Relaxed structures: Te2SeO9

Hydrostatic pressure was applied to Te2SeO9. The atoms and the lattice relaxed at each pressure.

Te2SeO9 (P-3m1), at 4 GPa, relaxed in PBE (VASP):
{"group": "P-3m1", "cell": {"a": 5.306, "c": 6.5}, "sites": [["O", "3f", 0, 0.5, 0.5], ["O", "6i", 0.1613, 0.3226, 0.8402], ["Se", "1a", 0, 0, 0], ["Te", "2d", "1/3", "2/3", 0.673]]}

Te2SeO9 (P-3m1), at 8 GPa, relaxed in PBE (VASP):
{"group": "P-3m1", "cell": {"a": 5.252, "c": 6.432}, "sites": [["O", "3f", 0, 0.5, 0.5], ["O", "6i", 0.1607, 0.3215, 0.84], ["Se", "1a", 0, 0, 0], ["Te", "2d", "1/3", "2/3", 0.6736]]}

Te2SeO9 (P-3m1), at 12 GPa, relaxed in PBE (VASP):
{"group": "P-3m1", "cell": {"a": 5.212, "c": 6.382}, "sites": [["O", "3f", 0, 0.5, 0.5], ["O", "6i", 0.1605, 0.3211, 0.8401], ["Se", "1a", 0, 0, 0], ["Te", "2d", "1/3", "2/3", 0.6741]]}

Te2SeO9 (P-3m1), at 16 GPa, relaxed in PBE (VASP) (doubtful):
{"group": "P-3m1", "cell": {"a": 5.176, "c": 6.339}, "sites": [["O", "3f", 0, 0.5, 0.5], ["O", "6i", 0.1604, 0.3208, 0.8402], ["Se", "1a", 0, 0, 0], ["Te", "2d", "1/3", "2/3", 0.6744]]}
